Relaxed structures: MnAl

Biaxial strain was applied to MnAl in the (110) plane. Positive strain is tensile. The atoms and the rest of the lattice relaxed, so that the only stress is the imposed one.

MnAl (Pm-3m), -0.5% biaxial strain in the (110) plane, spin-polarized, relaxed in r2SCAN (our DFT code):
{"group": "Cmmm", "cell": {"a": 4.258, "b": 4.288, "c": 3.011}, "sites": [["Al", "2c", 0, 0.5, 0.5], ["Mn", "2a", 0, 0, 0]]}

MnAl (Pm-3m), -0.5% biaxial strain in the (110) plane, spin-polarized, relaxed in PBEsol (Quantum ESPRESSO):
{"group": "Cmmm", "cell": {"a": 4.101, "b": 4.138, "c": 2.9}, "sites": [["Al", "2c", 0, 0.5, 0.5], ["Mn", "2a", 0, 0, 0]]}

MnAl (Pm-3m), -0.5% biaxial strain in the (110) plane, spin-polarized, relaxed in r2SCAN-L (VASP):
{"group": "Cmmm", "cell": {"a": 4.123, "b": 4.171, "c": 2.915}, "sites": [["Al", "2c", 0, 0.5, 0.5], ["Mn", "2a", 0, 0, 0]]}

MnAl (Pm-3m), +0.5% biaxial strain in the (110) plane, spin-polarized, relaxed in r2SCAN (our DFT code):
{"group": "Cmmm", "cell": {"a": 4.271, "b": 4.301, "c": 3.041}, "sites": [["Al", "2c", 0, 0.5, 0.5], ["Mn", "2a", 0, 0, 0]]}

MnAl (Pm-3m), +0.5% biaxial strain in the (110) plane, spin-polarized, relaxed in PBEsol (Quantum ESPRESSO):
{"group": "Cmmm", "cell": {"a": 4.105, "b": 4.142, "c": 2.929}, "sites": [["Al", "2c", 0, 0.5, 0.5], ["Mn", "2a", 0, 0, 0]]}

MnAl (Pm-3m), +0.5% biaxial strain in the (110) plane, spin-polarized, relaxed in r2SCAN-L (VASP):
{"group": "Cmmm", "cell": {"a": 4.128, "b": 4.164, "c": 2.944}, "sites": [["Al", "2c", 0, 0.5, 0.5], ["Mn", "2a", 0, 0, 0]]}

MnAl (Pm-3m), +1% biaxial strain in the (110) plane, spin-polarized, relaxed in r2SCAN (our DFT code):
{"group": "Cmmm", "cell": {"a": 4.262, "b": 4.322, "c": 3.056}, "sites": [["Al", "2c", 0, 0.5, 0.5], ["Mn", "2a", 0, 0, 0]]}

MnAl (Pm-3m), +1% biaxial strain in the (110) plane, spin-polarized, relaxed in PBEsol (Quantum ESPRESSO):
{"group": "Cmmm", "cell": {"a": 4.087, "b": 4.163, "c": 2.944}, "sites": [["Al", "2c", 0, 0.5, 0.5], ["Mn", "2a", 0, 0, 0]]}

MnAl (Pm-3m), +1% biaxial strain in the (110) plane, other dimensions held, spin-polarized, relaxed in r2SCAN (our DFT code):
{"group": "Cmmm", "cell": {"a": 4.279, "b": 4.322, "c": 3.056}, "sites": [["Al", "2c", 0, 0.5, 0.5], ["Mn", "2a", 0, 0, 0]]}

MnAl (Pm-3m), +1% biaxial strain in the (110) plane, other dimensions held, spin-polarized, relaxed in PBEsol (Quantum ESPRESSO):
{"group": "Cmmm", "cell": {"a": 4.122, "b": 4.163, "c": 2.944}, "sites": [["Al", "2c", 0, 0.5, 0.5], ["Mn", "2a", 0, 0, 0]]}

MnAl (Pm-3m), +1% biaxial strain in the (110) plane, other dimensions held, spin-polarized, relaxed in r2SCAN-L (VASP):
{"group": "Cmmm", "cell": {"a": 4.143, "b": 4.185, "c": 2.959}, "sites": [["Al", "2c", 0, 0.5, 0.5], ["Mn", "2a", 0, 0, 0]]}
